Relaxed structures: CdAs2

In CdAs2, one Cd atom in 16 was replaced by Mn or Mo. All runs used one cell of 48 atoms, in which the atoms and the lattice relaxed.

Mn substituting for Cd in CdAs2 (I4122), 1 in 16, spin-polarized, relaxed in r2SCAN:
{"group": "I222", "cell": {"a": 11.349, "b": 11.388, "c": 18.772}, "sites": [["As", "8k", 0.1516, 0.0916, 0.9082], ["As", "8k", 0.1535, 0.0955, 0.1558], ["As", "8k", 0.1549, 0.4061, 0.9686], ["As", "8k", 0.1563, 0.0934, 0.6561], ["As", "8k", 0.1564, 0.4061, 0.22], ["As", "8k", 0.1565, 0.0948, 0.4063], ["As", "8k", 0.157, 0.4056, 0.7179], ["As", "8k", 0.1573, 0.4061, 0.4688], ["Cd", "2c", 0, 0, 0.5], ["Cd", "4i", 0, 0, 0.2505], ["Cd", "4j", 0, 0.5, 0.1263], ["Cd", "4j", 0, 0.5, 0.3753], ["Cd", "8k", 0.2448, 0.2483, 0.8138], ["Cd", "8k", 0.2492, 0.2507, 0.0623], ["Mn", "2a", 0, 0, 0]]}

Mn substituting for Cd in CdAs2 (I4122), 1 in 16, spin-polarized, relaxed in PBEsol:
{"group": "I222", "cell": {"a": 11.197, "b": 11.247, "c": 18.58}, "sites": [["As", "8k", 0.1481, 0.0927, 0.9091], ["As", "8k", 0.1502, 0.0977, 0.1554], ["As", "8k", 0.1523, 0.4045, 0.9684], ["As", "8k", 0.1547, 0.0951, 0.6558], ["As", "8k", 0.1551, 0.4042, 0.2207], ["As", "8k", 0.1552, 0.0967, 0.4064], ["As", "8k", 0.1561, 0.4045, 0.4687], ["As", "8k", 0.1564, 0.4039, 0.7174], ["Cd", "2c", 0, 0, 0.5], ["Cd", "4i", 0, 0, 0.251], ["Cd", "4j", 0, 0.5, 0.1272], ["Cd", "4j", 0, 0.5, 0.3754], ["Cd", "8k", 0.2425, 0.2479, 0.8144], ["Cd", "8k", 0.2485, 0.2509, 0.0621], ["Mn", "2a", 0, 0, 0]]}

Mo substituting for Cd in CdAs2 (I4122), 1 in 16, spin-polarized, relaxed in r2SCAN:
{"group": "I222", "cell": {"a": 11.367, "b": 11.398, "c": 18.794}, "sites": [["As", "8k", 0.0858, 0.1542, 0.0921], ["As", "8k", 0.0921, 0.156, 0.3439], ["As", "8k", 0.0928, 0.3427, 0.2801], ["As", "8k", 0.0931, 0.3453, 0.0315], ["As", "8k", 0.0941, 0.345, 0.5315], ["As", "8k", 0.096, 0.1568, 0.5934], ["As", "8k", 0.0967, 0.3446, 0.7806], ["As", "8k", 0.0996, 0.1554, 0.8429], ["Cd", "2c", 0, 0, 0.5], ["Cd", "4i", 0, 0, 0.2499], ["Cd", "4j", 0, 0.5, 0.1261], ["Cd", "4j", 0, 0.5, 0.3738], ["Cd", "8k", 0.2466, 0.2444, 0.1856], ["Cd", "8k", 0.2491, 0.2499, 0.4382], ["Mo", "2a", 0, 0, 0]]}

Mo substituting for Cd in CdAs2 (I4122), 1 in 16, spin-polarized, relaxed in PBEsol (doubtful):
{"group": "I222", "cell": {"a": 11.245, "b": 11.262, "c": 18.44}, "sites": [["As", "8k", 0.1425, 0.0986, 0.1516], ["As", "8k", 0.1461, 0.0927, 0.9139], ["As", "8k", 0.1497, 0.4046, 0.968], ["As", "8k", 0.1523, 0.4045, 0.4694], ["As", "8k", 0.1552, 0.094, 0.656], ["As", "8k", 0.157, 0.0972, 0.4071], ["As", "8k", 0.1577, 0.4054, 0.2235], ["As", "8k", 0.1619, 0.4034, 0.7133], ["Cd", "2c", 0, 0, 0.5], ["Cd", "4i", 0, 0, 0.2511], ["Cd", "4j", 0, 0.5, 0.1302], ["Cd", "4j", 0, 0.5, 0.3752], ["Cd", "8k", 0.2388, 0.2492, 0.8148], ["Cd", "8k", 0.2494, 0.2482, 0.5614], ["Mo", "2a", 0, 0, 0]]}
